Relaxed structures: CaPt5

In CaPt5, one Ca atom in 6 was replaced by Sr or Zr. All runs used one cell of 36 atoms, in which the atoms and the lattice relaxed.

Sr substituting for Ca in CaPt5 (P6/mmm), 1 in 6, relaxed in PBEsol (VASP):
{"group": "P6/mmm", "cell": {"a": 9.225, "c": 8.743}, "sites": [["Ca", "1b", 0, 0, 0.5], ["Ca", "2c", "1/3", "2/3", 0], ["Ca", "2d", "1/3", "2/3", 0.5], ["Pt", "6i", 0, 0.5, 0.2537], ["Pt", "6j", 0, 0.3395, 0], ["Pt", "6k", 0, 0.3298, 0.5], ["Pt", "12o", 0.1671, 0.3343, 0.2485], ["Sr", "1a", 0, 0, 0]]}

Zr substituting for Ca in CaPt5 (P6/mmm), 1 in 6, relaxed in PBEsol (VASP):
{"group": "P6mm", "cell": {"a": 9.162, "c": 8.787}, "sites": [["Ca", "1a", 0, 0, 0.479], ["Ca", "2b", "1/3", "2/3", 0.0013], ["Ca", "2b", "1/3", "2/3", 0.4874], ["Pt", "3c", 0, 0.5, 0.2457], ["Pt", "3c", 0, 0.5, 0.7646], ["Pt", "6d", 0, 0.3157, 0.0054], ["Pt", "6d", 0, 0.3416, 0.5052], ["Pt", "6e", 0.1651, 0.3302, 0.7498], ["Pt", "6e", 0.1668, 0.3337, 0.2598], ["Zr", "1a", 0, 0, 0.927]]}
